Relaxed structures: WTeMo2O12

Biaxial strain was applied to WTeMo2O12 in the (001) plane. Positive strain is tensile. The atoms and the rest of the lattice relaxed, so that the only stress is the imposed one.

WTeMo2O12 (I4mm), +1% biaxial strain in the (001) plane, relaxed in PBE (VASP):
{"group": "I4mm", "cell": {"a": 7.683, "c": 7.749}, "sites": [["Mo", "4b", 0, 0.5, 0.4755], ["O", "2a", 0, 0, 0.2524], ["O", "2a", 0, 0, 0.755], ["O", "4b", 0, 0.5, 0.2524], ["O", "8d", 0, 0.2512, 0.0025], ["O", "8d", 0, 0.2518, 0.5045], ["Te", "2a", 0, 0, 0.5045], ["W", "2a", 0, 0, 0.0045]]}

WTeMo2O12 (I4mm), +2% biaxial strain in the (001) plane, relaxed in PBE (VASP):
{"group": "I4mm", "cell": {"a": 7.759, "c": 7.732}, "sites": [["Mo", "4b", 0, 0.5, 0.4774], ["O", "2a", 0, 0, 0.2519], ["O", "2a", 0, 0, 0.7543], ["O", "4b", 0, 0.5, 0.2533], ["O", "8d", 0, 0.2509, 0.002], ["O", "8d", 0, 0.252, 0.5044], ["Te", "2a", 0, 0, 0.5035], ["W", "2a", 0, 0, 0.0034]]}

WTeMo2O12 (I4mm), +3% biaxial strain in the (001) plane, relaxed in PBE (VASP):
{"group": "I4mm", "cell": {"a": 7.835, "c": 7.717}, "sites": [["Mo", "4b", 0, 0.5, 0.4789], ["O", "2a", 0, 0, 0.2514], ["O", "2a", 0, 0, 0.7537], ["O", "4b", 0, 0.5, 0.2541], ["O", "8d", 0, 0.2505, 0.0016], ["O", "8d", 0, 0.2522, 0.5043], ["Te", "2a", 0, 0, 0.5028], ["W", "2a", 0, 0, 0.0026]]}

WTeMo2O12 (I4mm), +3% biaxial strain in the (001) plane, other dimensions held, relaxed in PBE (VASP):
{"group": "I4mm", "cell": {"a": 7.835, "c": 7.769}, "sites": [["Mo", "4b", 0, 0.5, 0.4779], ["O", "2a", 0, 0, 0.2511], ["O", "2a", 0, 0, 0.754], ["O", "4b", 0, 0.5, 0.2549], ["O", "8d", 0, 0.2506, 0.0015], ["O", "8d", 0, 0.2522, 0.5045], ["Te", "2a", 0, 0, 0.5028], ["W", "2a", 0, 0, 0.0026]]}
